Trigonal Ag2PbMnCl6 from first principles

The starting structure is a calculated one from the Alexandria database (agm004961380).

How was it computed?
HSE06: hybrid DFT (our DFT code), gave the structure
r2SCAN: meta-GGA DFT (our DFT code), relaxed for itself
PET-OMat-S: machine-learned potential, relaxed for itself

Computing times, on virtual CPUs of a shared AMD EPYC server
Method | k-points | One run
HSE06 (our DFT code) | 5×5×5 | 89 s on 8 CPUs
r2SCAN (our DFT code) | 5×5×5 | 1.8 min on 1 CPU
r2SCAN+rVV10 (our DFT code) | 5×5×5 | 72 s on 1 CPU
PET-OMat-S | n/a | under 1 s on 1 CPU
PBEsol+DMFT (w2dynamics) | 6×6×6 | not given
One run is the wall time to compute the 10-atom cell from scratch, at fixed geometry with those k-points, plus any analysis of its bands, orbitals and charges, which differs between methods. DMFT's k-points and times are for primitive cells, which can have fewer atoms, and one run covers its bands and all the iterations of its loop.

Spin-orbit coupling is left out of the properties listed below, though the crystal holds Pb. The formation energy's elemental references include antiferromagnetic fcc Mn. Bulk Ag2PbMnCl6 was computed with parallel spins. At its relaxed geometry under PBEsol, the lower of two antiparallel starts ends within 15 meV per magnetic atom, so the true order is left open.

What does the calculation predict?
Property | HSE06 | r2SCAN | PET-OMat-S
Band gap (eV) | 4.08 | 3.09 | n/a
Formation energy (eV/atom) | −1.084 | −1.141 | −1.013
Spin moment per atom (μB) | 0.50 | 0.50 | n/a
Volume per atom (Å³) | 26.66 | 26.03 | 26.75

PBEsol in our DFT code disagrees on the band gap, giving 1.79 eV. Local-orbital PBEsol in the program SIESTA disagrees on the band gap, giving 2.02 eV. Dynamical mean-field theory (PBEsol+DMFT in w2dynamics; U = 6.8 eV and J = 0.76 eV on Mn d; a static U of 4 eV on Cl p) describes the paramagnet at 600 K. Such results depend on U and J, and a gap is typically 0.6 eV off. The paramagnet is an insulator, whose states are 2% Mn d just below the gap and 3% just above. It has a gap of about 3.6 eV and unscreened d moments of up to 4.9 μB.

What is known of its stability?
At 0 K, PBEsol in our DFT code finds no imaginary vibration at the zone centre.

Where are the atoms?
The crystal is trigonal (R-3). Its primitive cell in extended XYZ format, in Å:
10
Lattice="3.4227 1.9761 6.5685 -3.4227 1.9761 6.5685 0 -3.9522 6.5685" pbc="T T T"
Cl 2.499 0.08 11.079
Cl -1.18 -2.204 11.079
Cl -1.319 2.124 11.079
Cl 1.18 -1.748 7.399
Cl -2.104 -0.148 7.399
Cl 0.924 1.896 7.399
Mn 0 0 5.955
Ag 0 0 19.705
Ag 0 0 11.911
Pb 0 0 15.808